Cs3RbSe2 (Ibam)

Cs3RbSe2 was built from Cs3RbS2 (P-4m2) by replacing S by Se, then rearranging the Rb and Cs atoms into a pattern of space group Ibam.

Method
The geometry is from HSE06 (our DFT code, 420 eV cutoff) under symmetry constraints. Single-point runs followed with the hybrid HISS+SOC (our DFT code). Values from r2SCAN (our DFT code) and the machine-learned potential SevenNet-0+D3(BJ) follow a separate relaxation.

Computing times, on virtual CPUs of a shared AMD EPYC server
Method | k-points | One run
HSE06 (our DFT code) | 3×3×3 | 52 s on 4 CPUs
HSE06 (VASP) | 2×2×2 | not given
r2SCAN (our DFT code) | 3×3×3 | 90 s on 1 CPU
LAK (VASP) | 3×3×3 | not given
TASK (VASP) | 3×3×3 | not given
HISS+SOC (our DFT code) | 2×2×2 | 2.1 min on 6 CPUs
SevenNet-0+D3(BJ) | n/a | under 1 s on 1 CPU
One run is the wall time to compute the 12-atom cell from scratch, at fixed geometry with those k-points, plus any analysis of its bands, orbitals and charges, which differs between methods. Semilocal runs correct the energies, forces and stresses of HSE06 (VASP) for a coarse k-mesh, and a single run's time leaves them out.

HISS is a doubly range-separated hybrid on PBE, with exact exchange only at middle range.

Structure
data_Cs3RbSe2
_symmetry_space_group_name_H-M 'Ibam'
_symmetry_Int_Tables_number 72
_cell_length_a 8.361
_cell_length_b 16.718
_cell_length_c 8.356
_cell_angle_alpha 90
_cell_angle_beta 90
_cell_angle_gamma 90
loop_
_atom_site_label
_atom_site_fract_x
_atom_site_fract_y
_atom_site_fract_z
Se1 0.2403 0.3782 0
Rb1 0 0.5 0.25
Cs1 0 0 0.25
Cs2 0 0.2489 0.25

Properties
Property | Method and value
Band gap (eV) | HSE06 gives 2.60, r2SCAN gives 2.15, HISS+SOC gives 2.85
Formation energy (eV/atom) | HSE06 gives −1.167, r2SCAN gives −1.281, SevenNet-0+D3(BJ) gives −1.109
Volume per atom (Å³) | HSE06 gives 48.66, r2SCAN gives 48.43, SevenNet-0+D3(BJ) gives 47.63
Bulk modulus (GPa) | SevenNet-0+D3(BJ) gives 14
Harmonic-mean electron mass (m_e) | r2SCAN gives 0.344

In HSE06 the gap is direct in this ordered cell; the valence edge is mainly Se p; the conduction edge is mainly Cs s and Se s. TASK in the program VASP disagrees on the band gap, giving 4.25 eV.

Stability
At 0 K, SevenNet-0+D3(BJ) finds no imaginary vibration in a supercell of 48 atoms.